Relaxed structures: Cu2NiAg

In Cu2NiAg at 10 GPa, every Cu atom was replaced by Co, Pd or Au. Each began in the structure of Cu2NiAg, and the atoms and the lattice relaxed at 10 GPa within its symmetry.

Co2NiAg (F-43m), at 10 GPa, spin-polarized, relaxed in PBE (VASP):
{"group": "F-43m", "cell": {"a": 5.784}, "sites": [["Ag", "4a", 0, 0, 0], ["Co", "4b", 0, 0, 0.5], ["Co", "4c", 0.25, 0.25, 0.25], ["Ni", "4d", 0.25, 0.25, 0.75]]}

Pd2NiAg (F-43m), at 10 GPa, spin-polarized, relaxed in PBE (VASP):
{"group": "F-43m", "cell": {"a": 6.095}, "sites": [["Ag", "4a", 0, 0, 0], ["Ni", "4d", 0.25, 0.25, 0.75], ["Pd", "4b", 0, 0, 0.5], ["Pd", "4c", 0.25, 0.25, 0.25]]}

Au2NiAg (F-43m), at 10 GPa, relaxed in PBE (VASP):
{"group": "F-43m", "cell": {"a": 6.252}, "sites": [["Ag", "4a", 0, 0, 0], ["Au", "4b", 0, 0, 0.5], ["Au", "4c", 0.25, 0.25, 0.25], ["Ni", "4d", 0.25, 0.25, 0.75]]}

Au2NiAg (F-43m), at 10 GPa, relaxed in PBEsol (GPAW):
{"group": "F-43m", "cell": {"a": 6.182}, "sites": [["Ag", "4a", 0, 0, 0], ["Au", "4b", 0, 0, 0.5], ["Au", "4c", 0.25, 0.25, 0.25], ["Ni", "4d", 0.25, 0.25, 0.75]]}
